Relaxed structures: Pb3Zr2TiO9

Biaxial strain was applied to Pb3Zr2TiO9 in the (001) plane. Positive strain is tensile. Indices refer to the conventional cell of the ordered crystal (Amm2). The atoms and the rest of the lattice relaxed, so that the only stress is the imposed one.

Pb3Zr2TiO9 (Amm2), -0.5% biaxial strain in the (001) plane, relaxed in PBE (GPAW):
{"group": "Amm2", "cell": {"a": 4.072, "b": 5.79, "c": 18.007}, "sites": [["O", "2a", 0, 0, 0.1854], ["O", "2a", 0, 0, 0.5144], ["O", "2a", 0, 0, 0.8581], ["O", "4e", 0.5, 0.2356, 0.594], ["O", "4e", 0.5, 0.2374, 0.2657], ["O", "4e", 0.5, 0.2498, 0.9355], ["Pb", "2a", 0, 0, 0.3196], ["Pb", "2a", 0, 0, 0.644], ["Pb", "2a", 0, 0, 0.9908], ["Ti", "2b", 0.5, 0, 0.4998], ["Zr", "2b", 0.5, 0, 0.1672], ["Zr", "2b", 0.5, 0, 0.8372]]}

Pb3Zr2TiO9 (Amm2), -1% biaxial strain in the (001) plane, relaxed in PBE (GPAW):
{"group": "Amm2", "cell": {"a": 4.052, "b": 5.761, "c": 18.09}, "sites": [["O", "2a", 0, 0, 0.1859], ["O", "2a", 0, 0, 0.5147], ["O", "2a", 0, 0, 0.8585], ["O", "4e", 0.5, 0.236, 0.5939], ["O", "4e", 0.5, 0.2377, 0.2655], ["O", "4e", 0.5, 0.2497, 0.9355], ["Pb", "2a", 0, 0, 0.3195], ["Pb", "2a", 0, 0, 0.644], ["Pb", "2a", 0, 0, 0.9908], ["Ti", "2b", 0.5, 0, 0.4997], ["Zr", "2b", 0.5, 0, 0.1671], ["Zr", "2b", 0.5, 0, 0.8371]]}

Pb3Zr2TiO9 (Amm2), -1.5% biaxial strain in the (001) plane, relaxed in PBE (GPAW):
{"group": "Amm2", "cell": {"a": 4.031, "b": 5.732, "c": 18.175}, "sites": [["O", "2a", 0, 0, 0.1864], ["O", "2a", 0, 0, 0.5149], ["O", "2a", 0, 0, 0.8589], ["O", "4e", 0.5, 0.2364, 0.5937], ["O", "4e", 0.5, 0.2379, 0.2654], ["O", "4e", 0.5, 0.2496, 0.9354], ["Pb", "2a", 0, 0, 0.3194], ["Pb", "2a", 0, 0, 0.6438], ["Pb", "2a", 0, 0, 0.9908], ["Ti", "2b", 0.5, 0, 0.4996], ["Zr", "2b", 0.5, 0, 0.1671], ["Zr", "2b", 0.5, 0, 0.8371]]}

Pb3Zr2TiO9 (Amm2), -1.5% biaxial strain in the (001) plane, other dimensions held, relaxed in PBE (GPAW):
{"group": "Amm2", "cell": {"a": 4.031, "b": 5.732, "c": 17.926}, "sites": [["O", "2a", 0, 0, 0.1857], ["O", "2a", 0, 0, 0.5144], ["O", "2a", 0, 0, 0.8584], ["O", "4e", 0.5, 0.235, 0.5932], ["O", "4e", 0.5, 0.2373, 0.2649], ["O", "4e", 0.5, 0.2493, 0.9348], ["Pb", "2a", 0, 0, 0.3211], ["Pb", "2a", 0, 0, 0.6453], ["Pb", "2a", 0, 0, 0.9919], ["Ti", "2b", 0.5, 0, 0.5], ["Zr", "2b", 0.5, 0, 0.1672], ["Zr", "2b", 0.5, 0, 0.8373]]}
